Crystal record: Hf2MnGa3 (Pbcm)

The starting structure is that of HfGa (Pbcm), with the Hf on one of its sites replaced by Mn.

Method
VASP relaxed the atoms and the lattice in PBE, with PBE PAW potentials (Mn_pv, Ga_d, Hf_pv), a 520 eV cutoff, Gaussian smearing of 0.1 eV and 3×4×5 k-points along the computed cell's own vectors. The spins are collinear and spin–orbit coupling is left out, so no moment has an orbital part. An atom's moment is the part within a sphere round it, so the atoms' moments needn't add up to the cell's. In a test, such moments on V to Ni lay typically 0.2 to 0.4 μB from measured ordered moments. In a test, a search of spin orders like the one below ended with antiparallel spins for three in four known antiferromagnets, and with parallel ones for seven in eight ferromagnets.

Computing times, on virtual CPUs of a shared Intel Xeon server
Method | k-points | Work | Runs | Total CPU time
PBE (VASP) | 3×4×5 | 1 cell of 24 atoms, relaxed | 5 | 7.5 h
A total includes any relaxation, mostly from another method's geometry, and further runs for band edges, spin states, other properties or references, whose cells and meshes can differ.

The atoms moved far, or the cell changed much in shape, as it relaxed. So its bonds may not be those of the starting structure. The PBE formation energy is against the pure elements, each relaxed by the same method, and has no fitted corrections. In a test on known compounds, such values lay typically 0.05 eV per atom from measured enthalpies, and over 0.18 in one case of ten. It doesn't show whether the crystal is stable against other compounds.

Results
Property | Method and value
Net spin moment of the 24-atom cell | PBE gives 11.57 μB
Formation energy | PBE gives −0.273 eV/atom
Volume | PBE gives 17.26 Å³ per atom

In PBE the state given has parallel spins, and no gap or one of under 0.1 eV. Its spins started with sizes of 4 μB on Mn. The crystal was first relaxed from a start with parallel spins, and two other patterns of signs were then tried at that geometry. The first state is the one given. The nearest other had antiparallel spins that cancel, and lay 66 meV per atom of Mn above it. An order that wasn't tried may lie lower. The relaxation kept the symmetry of the atoms and their starting spins. Any distortions of under 0.02 Å were then averaged out.

Structure
The crystal is orthorhombic (Pbcm). Its 24-atom cell in JSON:
{"lattice_angstrom": [[9.6322, 0.0, 0.0], [0.0, 7.6947, 0.0], [0.0, 0.0, 5.5896]], "species": ["Mn", "Mn", "Mn", "Mn", "Ga", "Ga", "Ga", "Ga", "Ga", "Ga", "Ga", "Ga", "Ga", "Ga", "Ga", "Ga", "Hf", "Hf", "Hf", "Hf", "Hf", "Hf", "Hf", "Hf"], "fractional": [[0.1151, 0.4001, 0.75], [0.8849, 0.5999, 0.25], [0.8849, 0.9001, 0.75], [0.1151, 0.0999, 0.25], [0.6504, 0.75, 0.0], [0.3496, 0.25, 0.5], [0.3496, 0.25, 0.0], [0.6504, 0.75, 0.5], [0.1187, 0.0735, 0.75], [0.8813, 0.9265, 0.25], [0.8813, 0.5735, 0.75], [0.1187, 0.4265, 0.25], [0.6662, 0.0757, 0.75], [0.3338, 0.9243, 0.25], [0.3338, 0.5757, 0.75], [0.6662, 0.4243, 0.25], [0.1161, 0.75, 0.0], [0.8839, 0.25, 0.5], [0.8839, 0.25, 0.0], [0.1161, 0.75, 0.5], [0.5949, 0.423, 0.75], [0.4051, 0.577, 0.25], [0.4051, 0.923, 0.75], [0.5949, 0.077, 0.25]]}

Spin moments in μB, in the same order of atoms:
PBE: 2.96 2.96 2.96 2.96 −0.01 −0.01 −0.01 −0.01 −0.04 −0.04 −0.04 −0.04 0.00 0.00 0.00 0.00 −0.10 −0.10 −0.10 −0.10 0.02 0.02 0.02 0.02